ScCuP2 (P4/nmm)

The starting structure is that of YCuP2 (Cmme), with Y replaced by Sc.

We optimised the atoms and lattice with plane-wave PBE in VASP, keeping the symmetry. For comparison we relaxed it with the machine-learned potential MACE-MPA-0.

Computing times, on virtual CPUs of a shared server
Method | k-points | One run
PBE (VASP) | 11×11×4 | 4.1 min on 2 CPUs
MACE-MPA-0 | n/a | under 1 s on 1 CPU
One run is the wall time to compute the 8-atom cell from scratch, at fixed geometry with those k-points, plus any analysis of its bands, orbitals and charges, which differs between methods.

The density of states is a broadened average over interpolated bands, and can be 20% or more from the value at the Fermi level itself. The formation energy's elemental references include orthorhombic P.

Property | PBE | MACE-MPA-0
Formation energy (eV/atom) | −0.810 | −0.819
Volume per atom (Å³) | 15.13 | 15.04
Density of states at E_F (states/eV per atom) | 0.21 | n/a
Highest phonon at Γ (cm⁻¹) | 317 | 287

It has no band gap in PBE, and the states at the Fermi level are mainly P p, Sc d and Cu d.

At 0 K, PBE finds it unstable, with imaginary vibration at the zone centre (down to 128i cm⁻¹).

The crystal is tetragonal (P4/nmm). Its primitive cell in extended XYZ format, in Å:
8
Lattice="2.5425 -2.5425 0 2.5425 2.5425 0 0 0 9.3603" pbc="T T T"
P 1.271 0 0
P 3.814 0 0
P 2.543 -1.271 6.27
P 2.543 1.271 3.091
Sc 2.543 -1.271 2.127
Sc 2.543 1.271 7.234
Cu 1.271 0 4.68
Cu 3.814 0 4.68